Relaxed structures: Ba2Fe2OSe2F2

In Ba2Fe2OSe2F2, every F atom was replaced by H, Cl or Br. Each began in the structure of Ba2Fe2OSe2F2, and the atoms and the lattice relaxed within its symmetry.

Ba2Fe2OSe2F2 (I4/mmm), spin-polarized, relaxed in r2SCAN:
{"group": "I4/mmm", "cell": {"a": 4.173, "c": 19.735}, "sites": [["Ba", "4e", 0, 0, 0.1695], ["F", "4d", 0, 0.5, 0.25], ["Fe", "4c", 0, 0.5, 0], ["O", "2a", 0, 0, 0], ["Se", "4e", 0, 0, 0.4116]]}

Ba2Fe2OSe2F2 (I4/mmm), spin-polarized, relaxed in HSE06:
{"group": "I4/mmm", "cell": {"a": 4.202, "c": 19.737}, "sites": [["Ba", "4e", 0, 0, 0.17], ["F", "4d", 0, 0.5, 0.25], ["Fe", "4c", 0, 0.5, 0], ["O", "2a", 0, 0, 0], ["Se", "4e", 0, 0, 0.4106]]}

Ba2Fe2OSe2H2 (I4/mmm), spin-polarized, relaxed in PBEsol:
{"group": "I4/mmm", "cell": {"a": 4.103, "c": 19.212}, "sites": [["Ba", "4e", 0, 0, 0.168], ["Fe", "4c", 0, 0.5, 0], ["H", "4d", 0, 0.5, 0.25], ["O", "2a", 0, 0, 0], ["Se", "4e", 0, 0, 0.411]]}

Ba2Fe2OSe2H2 (I4/mmm), spin-polarized, relaxed in HSE06:
{"group": "I4/mmm", "cell": {"a": 4.202, "c": 19.514}, "sites": [["Ba", "4e", 0, 0, 0.1692], ["Fe", "4c", 0, 0.5, 0], ["H", "4d", 0, 0.5, 0.25], ["O", "2a", 0, 0, 0], ["Se", "4e", 0, 0, 0.4096]]}

Ba2Fe2OSe2Cl2 (I4/mmm), spin-polarized, relaxed in PBEsol:
{"group": "I4/mmm", "cell": {"a": 4.301, "c": 20.63}, "sites": [["Ba", "4e", 0, 0, 0.1505], ["Cl", "4d", 0, 0.5, 0.25], ["Fe", "4c", 0, 0.5, 0], ["O", "2a", 0, 0, 0], ["Se", "4e", 0, 0, 0.4193]]}

Ba2Fe2OSe2Cl2 (I4/mmm), spin-polarized, relaxed in HSE06:
{"group": "I4/mmm", "cell": {"a": 4.387, "c": 21.074}, "sites": [["Ba", "4e", 0, 0, 0.152], ["Cl", "4d", 0, 0.5, 0.25], ["Fe", "4c", 0, 0.5, 0], ["O", "2a", 0, 0, 0], ["Se", "4e", 0, 0, 0.4182]]}

Ba2Fe2OSe2Br2 (I4/mmm), spin-polarized, unstable to distortion according to a learned potential, relaxed in PBEsol:
{"group": "I4/mmm", "cell": {"a": 4.36, "c": 21.004}, "sites": [["Ba", "4e", 0, 0, 0.1401], ["Br", "4d", 0, 0.5, 0.25], ["Fe", "4c", 0, 0.5, 0], ["O", "2a", 0, 0, 0], ["Se", "4e", 0, 0, 0.4214]]}

Ba2Fe2OSe2Br2 (I4/mmm), spin-polarized, unstable to distortion according to a learned potential, relaxed in HSE06:
{"group": "I4/mmm", "cell": {"a": 4.487, "c": 21.346}, "sites": [["Ba", "4e", 0, 0, 0.1468], ["Br", "4d", 0, 0.5, 0.25], ["Fe", "4c", 0, 0.5, 0], ["O", "2a", 0, 0, 0], ["Se", "4e", 0, 0, 0.42]]}
